Relaxed structures: GaAlO3

The amount of Pb in GaAlO3 was varied, by putting it in place of one Al atom (4-fold site) in cells of 30 and 20 atoms. In each cell the atoms and the lattice relaxed.

Pb substituting for Al (4-fold site) in GaAlO3 (Cm), 16.7% Pb, spin-polarized, relaxed in PBEsol (VASP):
30
Lattice="-1.3957 3.0359 5.6672 -4.7119 1.5262 -5.6511 -6.1111 -4.5669 0.0266" pbc="T T T"
O -5.091 0.041 -4.209
Ga -9.283 -1.537 -3.954
O -7.434 -1.494 -3.172
O -9.311 -3.011 -2.61
O -9.489 0.007 -2.356
Al -7.551 -3.041 -1.793
Al -7.654 -0.043 -1.759
O -5.857 -0.293 -1.472
O -5.871 3.307 -1.495
Al -10.867 0.054 -1.186
Al -4.743 -1.59 -1.107
Pb -4.761 1.509 -1.131
O -1.898 0.062 -0.66
O -7.993 -1.578 -0.65
O -7.807 1.513 -0.624
O -10.336 -0.001 0.5
O -4.29 -1.506 0.615
O -4.127 1.495 0.914
Ga -7.526 -1.542 1.149
Ga -1.459 0.01 1.139
Ga -7.481 1.535 1.196
O -6.514 -3.061 1.474
O -6.514 -0.016 1.483
Ga -4.561 3.117 1.764
Ga -4.626 -0.043 1.939
O -8.807 -1.498 2.541
O -2.698 -0.052 2.574
O -4.774 1.469 3.403
Al -2.963 1.552 3.912
O -7.103 -0.002 4.244

Pb substituting for Al (4-fold site) in GaAlO3 (Cm), 25% Pb, spin-polarized, relaxed in PBEsol (VASP):
20
Lattice="0.0066 -6.1441 0.0148 6.1653 1.5295 -0.0166 -1.3987 -3.0845 5.715" pbc="T T T"
O 1.855 0.009 0.528
O 2.008 -3.074 0.866
Ga 4.746 -4.605 1.121
Ga 4.757 -1.56 1.181
O 5.792 -3.089 1.449
O 5.771 -0.001 1.424
Ga 1.566 -4.632 1.846
Ga 1.546 -1.474 1.768
O 3.404 -1.547 2.503
O 3.499 -4.619 2.558
O 1.532 -6.147 3.102
O 1.359 -3.156 3.382
Al 3.266 -6.194 3.889
Al 3.17 -3.064 3.919
O 5.053 -6.407 4.167
O 4.978 -2.826 4.198
Al -0.011 -3.093 4.533
Pb -0.086 -6.136 4.564
O 3.044 -4.654 5.045
O 2.813 -7.664 5.055
